Relaxed structures: Ru3PtNiAl5

Shear strain was applied to Ru3PtNiAl5 between [001] and [100]. The strain is the decrease of the right angle between them, in hundredths of a radian. Only the atoms relaxed in the strained cells.

Ru3PtNiAl5 (P4mm), +1.5% shear strain between [001] and [100], relaxed in r2SCAN:
{"group": "Pm", "cell": {"a": 3.004, "b": 3.004, "c": 14.598, "beta": 90.86}, "sites": [["Al", "1a", 0.0022, 0, 0.1876], ["Al", "1a", 0.0028, 0, 0.8023], ["Al", "1a", 0.997, 0, 0.409], ["Al", "1a", 0.9981, 0, 0.9959], ["Al", "1a", 0.9999, 0, 0.6052], ["Ni", "1b", 0.5002, 0.5, 0.9002], ["Pt", "1b", 0.4998, 0.5, 0.2976], ["Ru", "1b", 0.4992, 0.5, 0.502], ["Ru", "1b", 0.5002, 0.5, 0.0929], ["Ru", "1b", 0.5005, 0.5, 0.7073]]}

Ru3PtNiAl5 (P4mm), +1.5% shear strain between [001] and [100], relaxed in PBEsol:
{"group": "Pm", "cell": {"a": 2.997, "b": 2.997, "c": 14.579, "beta": 90.86}, "sites": [["Al", "1a", 0, 0, 0.605], ["Al", "1a", 0.0019, 0, 0.1879], ["Al", "1a", 0.0029, 0, 0.8027], ["Al", "1a", 0.9973, 0, 0.4085], ["Al", "1a", 0.9979, 0, 0.9958], ["Ni", "1b", 0.5001, 0.5, 0.9002], ["Pt", "1b", 0.4998, 0.5, 0.2976], ["Ru", "1b", 0.4995, 0.5, 0.502], ["Ru", "1b", 0.4999, 0.5, 0.0929], ["Ru", "1b", 0.5007, 0.5, 0.7072]]}

Ru3PtNiAl5 (P4mm), +1.5% shear strain between [001] and [100], relaxed in HSE06:
{"group": "Pm", "cell": {"a": 2.999, "b": 2.999, "c": 14.549, "beta": 90.86}, "sites": [["Al", "1a", 0.0021, 0, 0.1868], ["Al", "1a", 0.0039, 0, 0.8005], ["Al", "1a", 0.9964, 0, 0.4107], ["Al", "1a", 0.9976, 0, 0.9965], ["Al", "1a", 0, 0, 0.6054], ["Ni", "1b", 0.5003, 0.5, 0.9002], ["Pt", "1b", 0.4996, 0.5, 0.2978], ["Ru", "1b", 0.499, 0.5, 0.502], ["Ru", "1b", 0.4999, 0.5, 0.093], ["Ru", "1b", 0.5012, 0.5, 0.7071]]}

Ru3PtNiAl5 (P4mm), +3% shear strain between [001] and [100], relaxed in r2SCAN:
{"group": "Pm", "cell": {"a": 3.004, "b": 3.004, "c": 14.599, "beta": 91.72}, "sites": [["Al", "1a", 0.0044, 0, 0.1875], ["Al", "1a", 0.0057, 0, 0.8023], ["Al", "1a", 0.994, 0, 0.4091], ["Al", "1a", 0.9962, 0, 0.9959], ["Al", "1a", 0.9997, 0, 0.6052], ["Ni", "1b", 0.5004, 0.5, 0.9002], ["Pt", "1b", 0.4997, 0.5, 0.2976], ["Ru", "1b", 0.4985, 0.5, 0.5021], ["Ru", "1b", 0.5004, 0.5, 0.0928], ["Ru", "1b", 0.5011, 0.5, 0.7073]]}

Ru3PtNiAl5 (P4mm), +3% shear strain between [001] and [100], relaxed in PBEsol:
{"group": "Pm", "cell": {"a": 2.997, "b": 2.997, "c": 14.58, "beta": 91.72}, "sites": [["Al", "1a", 0.0001, 0, 0.6051], ["Al", "1a", 0.0038, 0, 0.1878], ["Al", "1a", 0.0058, 0, 0.8027], ["Al", "1a", 0.9946, 0, 0.4086], ["Al", "1a", 0.9957, 0, 0.9958], ["Ni", "1b", 0.5002, 0.5, 0.9002], ["Pt", "1b", 0.4996, 0.5, 0.2976], ["Ru", "1b", 0.499, 0.5, 0.502], ["Ru", "1b", 0.4999, 0.5, 0.0929], ["Ru", "1b", 0.5013, 0.5, 0.7072]]}

Ru3PtNiAl5 (P4mm), +3% shear strain between [001] and [100], relaxed in HSE06:
{"group": "Pm", "cell": {"a": 2.999, "b": 2.999, "c": 14.55, "beta": 91.72}, "sites": [["Al", "1a", 0.0042, 0, 0.1868], ["Al", "1a", 0.0076, 0, 0.8005], ["Al", "1a", 0.9929, 0, 0.4108], ["Al", "1a", 0.9953, 0, 0.9965], ["Al", "1a", 0.9999, 0, 0.6054], ["Ni", "1b", 0.5005, 0.5, 0.9002], ["Pt", "1b", 0.4993, 0.5, 0.2978], ["Ru", "1b", 0.4981, 0.5, 0.502], ["Ru", "1b", 0.4998, 0.5, 0.093], ["Ru", "1b", 0.5023, 0.5, 0.7071]]}

Ru3PtNiAl5 (P4mm), +4.5% shear strain between [001] and [100], relaxed in r2SCAN:
{"group": "Pm", "cell": {"a": 3.004, "b": 3.004, "c": 14.601, "beta": 92.58}, "sites": [["Al", "1a", 0.0066, 0, 0.1874], ["Al", "1a", 0.0085, 0, 0.8022], ["Al", "1a", 0.991, 0, 0.4092], ["Al", "1a", 0.9943, 0, 0.9959], ["Al", "1a", 0.9995, 0, 0.6052], ["Ni", "1b", 0.5005, 0.5, 0.9002], ["Pt", "1b", 0.4997, 0.5, 0.2976], ["Ru", "1b", 0.4978, 0.5, 0.5021], ["Ru", "1b", 0.5006, 0.5, 0.0928], ["Ru", "1b", 0.5015, 0.5, 0.7073]]}

Ru3PtNiAl5 (P4mm), +4.5% shear strain between [001] and [100], relaxed in PBEsol:
{"group": "Pm", "cell": {"a": 2.998, "b": 2.997, "c": 14.582, "beta": 92.58}, "sites": [["Al", "1a", 0.0001, 0, 0.6051], ["Al", "1a", 0.0057, 0, 0.1877], ["Al", "1a", 0.0087, 0, 0.8026], ["Al", "1a", 0.9919, 0, 0.4087], ["Al", "1a", 0.9936, 0, 0.9958], ["Ni", "1b", 0.5003, 0.5, 0.9002], ["Pt", "1b", 0.4995, 0.5, 0.2976], ["Ru", "1b", 0.4985, 0.5, 0.502], ["Ru", "1b", 0.4998, 0.5, 0.0928], ["Ru", "1b", 0.5019, 0.5, 0.7073]]}

Ru3PtNiAl5 (P4mm), +4.5% shear strain between [001] and [100], relaxed in HSE06:
{"group": "Pm", "cell": {"a": 3.0, "b": 2.999, "c": 14.552, "beta": 92.58}, "sites": [["Al", "1a", 0.0064, 0, 0.1867], ["Al", "1a", 0.0114, 0, 0.8005], ["Al", "1a", 0.9894, 0, 0.4109], ["Al", "1a", 0.9928, 0, 0.9965], ["Al", "1a", 0.9999, 0, 0.6055], ["Ni", "1b", 0.5005, 0.5, 0.9002], ["Pt", "1b", 0.4993, 0.5, 0.2978], ["Ru", "1b", 0.4973, 0.5, 0.5021], ["Ru", "1b", 0.4996, 0.5, 0.093], ["Ru", "1b", 0.5034, 0.5, 0.7071]]}
